Relaxed structures: Ti2NbTa2C5

Biaxial strain was applied to Ti2NbTa2C5 in the (10-10) plane. Positive strain is tensile. The atoms and the rest of the lattice relaxed, so that the only stress is the imposed one.

Ti2NbTa2C5 (R3m), -0.5% biaxial strain in the (10-10) plane, relaxed in PBE (VASP):
{"group": "Cm", "cell": {"a": 5.443, "b": 3.118, "c": 12.819, "beta": 98.08}, "sites": [["C", "2a", 0.0999, 0.5, 0.7999], ["C", "2a", 0.2022, 0, 0.605], ["C", "2a", 0.301, 0.5, 0.4023], ["C", "2a", 0.3993, 0, 0.1985], ["C", "2a", 0.4975, 0.5, 0.9941], ["Nb", "2a", 0.1981, 0.5, 0.0952], ["Ta", "2a", 0.002, 0.5, 0.505], ["Ta", "2a", 0.0998, 0, 0.2995], ["Ti", "2a", 0.2985, 0, 0.8961], ["Ti", "2a", 0.4016, 0.5, 0.7044]]}

Ti2NbTa2C5 (R3m), +0.5% biaxial strain in the (10-10) plane, relaxed in PBE (VASP):
{"group": "Cm", "cell": {"a": 5.413, "b": 3.149, "c": 12.947, "beta": 98.07}, "sites": [["C", "2a", 0.0999, 0.5, 0.7998], ["C", "2a", 0.201, 0, 0.6045], ["C", "2a", 0.3005, 0.5, 0.4022], ["C", "2a", 0.3998, 0, 0.1988], ["C", "2a", 0.4987, 0.5, 0.9945], ["Nb", "2a", 0.1988, 0.5, 0.0955], ["Ta", "2a", 0.0013, 0.5, 0.5048], ["Ta", "2a", 0.0998, 0, 0.2995], ["Ti", "2a", 0.299, 0, 0.8963], ["Ti", "2a", 0.4012, 0.5, 0.7042]]}

Ti2NbTa2C5 (R3m), +1% biaxial strain in the (10-10) plane, relaxed in PBE (VASP):
{"group": "Cm", "cell": {"a": 5.399, "b": 3.165, "c": 13.011, "beta": 98.06}, "sites": [["C", "2a", 0.1, 0.5, 0.7998], ["C", "2a", 0.2004, 0, 0.6043], ["C", "2a", 0.3003, 0.5, 0.4021], ["C", "2a", 0.4001, 0, 0.1989], ["C", "2a", 0.4992, 0.5, 0.9947], ["Nb", "2a", 0.1991, 0.5, 0.0957], ["Ta", "2a", 0.0009, 0.5, 0.5046], ["Ta", "2a", 0.0998, 0, 0.2995], ["Ti", "2a", 0.2993, 0, 0.8964], ["Ti", "2a", 0.401, 0.5, 0.7041]]}

Ti2NbTa2C5 (R3m), +1% biaxial strain in the (10-10) plane, other dimensions held, relaxed in PBE (VASP):
{"group": "Cm", "cell": {"a": 5.428, "b": 3.165, "c": 13.009, "beta": 97.99}, "sites": [["C", "2a", 0.0009, 0, 0.0052], ["C", "2a", 0.1, 0.5, 0.801], ["C", "2a", 0.1996, 0, 0.5979], ["C", "2a", 0.2995, 0.5, 0.3959], ["C", "2a", 0.4001, 0, 0.2002], ["Nb", "2a", 0.3009, 0, 0.9043], ["Ta", "2a", 0.4002, 0.5, 0.7005], ["Ta", "2a", 0.499, 0, 0.4954], ["Ti", "2a", 0.099, 0, 0.2959], ["Ti", "2a", 0.2008, 0.5, 0.1036]]}
